Relaxed structures: InAl2P2As

Films of InAl2P2As were cut with (010) or (100) faces. Each has the bulk's composition, and bare surfaces. Indices refer to the conventional cell of the ordered crystal (Imm2). The in-plane lattice was held at the bulk's, and all atoms relaxed.

The (010) surface of InAl2P2As (Imm2), 12.0 Å film, relaxed in PBEsol (VASP):
12
Lattice="3.9979 0 0 0 5.6663 0 0 0 23.2568" pbc="T T F"
P 1.999 1.402 6.292
Al 0 0.359 6.956
In 1.999 2.652 8.523
As 0 4.299 8.652
P 1.999 1.263 10.697
Al 0 5.608 10.742
Al 1.999 2.775 12.515
P 0 4.096 12.56
As 1.999 1.466 14.604
In 0 5.485 14.733
Al 1.999 3.192 16.301
P 0 4.235 16.965
